Relaxed structures: Y3PbC

Biaxial strain was applied to Y3PbC in the (110) plane. Positive strain is tensile. The atoms and the rest of the lattice relaxed, so that the only stress is the imposed one.

Y3PbC (Pm-3m), relaxed in TM (VASP):
{"group": "Pm-3m", "cell": {"a": 4.883}, "sites": [["C", "1b", 0.5, 0.5, 0.5], ["Pb", "1a", 0, 0, 0], ["Y", "3c", 0, 0.5, 0.5]]}

Y3PbC (Pm-3m), -1.6% biaxial strain in the (110) plane, relaxed in r2SCAN (VASP):
{"group": "Cmmm", "cell": {"a": 6.83, "b": 6.999, "c": 4.83}, "sites": [["C", "2c", 0, 0.5, 0.5], ["Pb", "2a", 0, 0, 0], ["Y", "2b", 0, 0.5, 0], ["Y", "4f", 0.25, 0.25, 0.5]]}

Y3PbC (Pm-3m), -1.6% biaxial strain in the (110) plane, relaxed in PBEsol (VASP):
{"group": "Cmmm", "cell": {"a": 6.758, "b": 6.927, "c": 4.779}, "sites": [["C", "2c", 0, 0.5, 0.5], ["Pb", "2a", 0, 0, 0], ["Y", "2b", 0, 0.5, 0], ["Y", "4f", 0.25, 0.25, 0.5]]}

Y3PbC (Pm-3m), -1.6% biaxial strain in the (110) plane, relaxed in TM (VASP):
{"group": "Cmmm", "cell": {"a": 6.795, "b": 6.962, "c": 4.805}, "sites": [["C", "2c", 0, 0.5, 0.5], ["Pb", "2a", 0, 0, 0], ["Y", "2b", 0, 0.5, 0], ["Y", "4f", 0.25, 0.25, 0.5]]}

Y3PbC (Pm-3m), -0.8% biaxial strain in the (110) plane, relaxed in r2SCAN (VASP):
{"group": "Cmmm", "cell": {"a": 6.885, "b": 6.969, "c": 4.869}, "sites": [["C", "2c", 0, 0.5, 0.5], ["Pb", "2a", 0, 0, 0], ["Y", "2b", 0, 0.5, 0], ["Y", "4f", 0.25, 0.25, 0.5]]}

Y3PbC (Pm-3m), -0.8% biaxial strain in the (110) plane, relaxed in PBEsol (VASP):
{"group": "Cmmm", "cell": {"a": 6.813, "b": 6.897, "c": 4.818}, "sites": [["C", "2c", 0, 0.5, 0.5], ["Pb", "2a", 0, 0, 0], ["Y", "2b", 0, 0.5, 0], ["Y", "4f", 0.25, 0.25, 0.5]]}

Y3PbC (Pm-3m), -0.8% biaxial strain in the (110) plane, relaxed in TM (VASP):
{"group": "Cmmm", "cell": {"a": 6.851, "b": 6.933, "c": 4.844}, "sites": [["C", "2c", 0, 0.5, 0.5], ["Pb", "2a", 0, 0, 0], ["Y", "2b", 0, 0.5, 0], ["Y", "4f", 0.25, 0.25, 0.5]]}

Y3PbC (Pm-3m), +0.8% biaxial strain in the (110) plane, relaxed in r2SCAN (VASP):
{"group": "Cmmm", "cell": {"a": 6.914, "b": 6.997, "c": 4.947}, "sites": [["C", "2c", 0, 0.5, 0.5], ["Pb", "2a", 0, 0, 0], ["Y", "2b", 0, 0.5, 0], ["Y", "4f", 0.25, 0.25, 0.5]]}

Y3PbC (Pm-3m), +0.8% biaxial strain in the (110) plane, relaxed in PBEsol (VASP):
{"group": "Cmmm", "cell": {"a": 6.84, "b": 6.923, "c": 4.895}, "sites": [["C", "2c", 0, 0.5, 0.5], ["Pb", "2a", 0, 0, 0], ["Y", "2b", 0, 0.5, 0], ["Y", "4f", 0.25, 0.25, 0.5]]}

Y3PbC (Pm-3m), +0.8% biaxial strain in the (110) plane, relaxed in TM (VASP):
{"group": "Cmmm", "cell": {"a": 6.879, "b": 6.961, "c": 4.922}, "sites": [["C", "2c", 0, 0.5, 0.5], ["Pb", "2a", 0, 0, 0], ["Y", "2b", 0, 0.5, 0], ["Y", "4f", 0.25, 0.25, 0.5]]}

Y3PbC (Pm-3m), +1.6% biaxial strain in the (110) plane, relaxed in r2SCAN (VASP):
{"group": "Cmmm", "cell": {"a": 6.888, "b": 7.052, "c": 4.987}, "sites": [["C", "2c", 0, 0.5, 0.5], ["Pb", "2a", 0, 0, 0], ["Y", "2b", 0, 0.5, 0], ["Y", "4f", 0.25, 0.25, 0.5]]}

Y3PbC (Pm-3m), +1.6% biaxial strain in the (110) plane, relaxed in PBEsol (VASP):
{"group": "Cmmm", "cell": {"a": 6.814, "b": 6.978, "c": 4.934}, "sites": [["C", "2c", 0, 0.5, 0.5], ["Pb", "2a", 0, 0, 0], ["Y", "2b", 0, 0.5, 0], ["Y", "4f", 0.25, 0.25, 0.5]]}

Y3PbC (Pm-3m), +1.6% biaxial strain in the (110) plane, relaxed in TM (VASP):
{"group": "Cmmm", "cell": {"a": 6.854, "b": 7.016, "c": 4.961}, "sites": [["C", "2c", 0, 0.5, 0.5], ["Pb", "2a", 0, 0, 0], ["Y", "2b", 0, 0.5, 0], ["Y", "4f", 0.25, 0.25, 0.5]]}

Y3PbC (Pm-3m), +1.6% biaxial strain in the (110) plane, other dimensions held, relaxed in r2SCAN (VASP):
{"group": "Cmmm", "cell": {"a": 6.941, "b": 7.052, "c": 4.987}, "sites": [["C", "2c", 0, 0.5, 0.5], ["Pb", "2a", 0, 0, 0], ["Y", "2b", 0, 0.5, 0], ["Y", "4f", 0.25, 0.25, 0.5]]}

Y3PbC (Pm-3m), +1.6% biaxial strain in the (110) plane, other dimensions held, relaxed in PBEsol (VASP):
{"group": "Cmmm", "cell": {"a": 6.868, "b": 6.978, "c": 4.934}, "sites": [["C", "2c", 0, 0.5, 0.5], ["Pb", "2a", 0, 0, 0], ["Y", "2b", 0, 0.5, 0], ["Y", "4f", 0.25, 0.25, 0.5]]}

Y3PbC (Pm-3m), +1.6% biaxial strain in the (110) plane, other dimensions held, relaxed in TM (VASP):
{"group": "Cmmm", "cell": {"a": 6.906, "b": 7.016, "c": 4.961}, "sites": [["C", "2c", 0, 0.5, 0.5], ["Pb", "2a", 0, 0, 0], ["Y", "2b", 0, 0.5, 0], ["Y", "4f", 0.25, 0.25, 0.5]]}
